Crystal record: Li4Sc2TaNbS8 (C2/m)

This crystal was derived from Li2ScTaSe4 (P2/m; itself made from LiZrSe2 by substitution) by replacing Se by S, then replacing 50% of the Ta by Nb in an ordered pattern.

Structure relaxed by PBE in the program VASP. Relaxed separately: the machine-learned potential PET-OMAD-S.

Computing times, on virtual CPUs of a shared server
Method | k-points | One run
PBE (VASP) | 6×6×6 | 3.6 min on 16 CPUs
PET-OMAD-S | n/a | under 1 s on 1 CPU
One run is the wall time to compute the 16-atom cell from scratch, at fixed geometry with those k-points, plus any analysis of its bands, orbitals and charges, which differs between methods.

A machine-learned potential finds that this structure, once disturbed, distorts and gains at least 13 meV per atom. The density of states is a broadened average over interpolated bands, and can be 20% or more from the value at the Fermi level itself. The formation energy's elemental references include the S8 molecule.

{"space_group": "C2/m (No. 12)", "abc_angstrom": [12.286, 7, 8.785], "angles": [90, 134.12, 90], "sites": [["Li", "4i", 0.2473, 0, 0.4972], ["Li", "4h", 0, 0.2455, 0.5], ["Sc", "4e", 0.25, 0.25, 0], ["S", "4i", 0.4597, 0, 0.244], ["S", "4i", 0.0412, 0, 0.7547], ["S", "8j", 0.2022, 0.2519, 0.2421], ["Nb", "2a", 0, 0, 0], ["Ta", "2b", 0, 0.5, 0]]}

Property | Method and value
Formation energy (eV/atom) | PBE gives −1.423, PET-OMAD-S gives −1.495
Volume per atom (Å³) | PBE gives 16.95, PET-OMAD-S gives 16.34
Bulk modulus (GPa) | PET-OMAD-S gives 65
Density of states within 0.4 eV of E_F (states/eV per atom) | PBE gives 0.36

It has no band gap in PBE, and the states at the Fermi level are mainly Nb d and Ta d.

At 0 K, PET-OMAD-S finds it unstable, with imaginary vibration at the zone centre (down to 123i cm⁻¹).